Relaxed structures: NiCr2S4

In NiCr2S4, every Cr atom was replaced by Al or Mn. Each began in the structure of NiCr2S4, and the atoms and the lattice relaxed within its symmetry.

NiCr2S4 (C2/m), spin-polarized, relaxed in PBEsol:
{"group": "C2/m", "cell": {"a": 11.845, "b": 3.33, "c": 5.754, "beta": 116.73}, "sites": [["Cr", "4i", 0.237, 0.5, 0.7142], ["Ni", "2a", 0, 0, 0], ["S", "4i", 0.1143, 0, 0.4472], ["S", "4i", 0.1334, 0.5, 0.977]]}

NiAl2S4 (C2/m), held on the lattice of NiCr2S4, relaxed in PBEsol:
{"group": "C2/m", "cell": {"a": 11.845, "b": 3.33, "c": 5.755, "beta": 116.73}, "sites": [["Al", "4i", 0.2323, 0.5, 0.7094], ["Ni", "2a", 0, 0, 0], ["S", "4i", 0.1109, 0, 0.4371], ["S", "4i", 0.1344, 0.5, 0.9828]]}
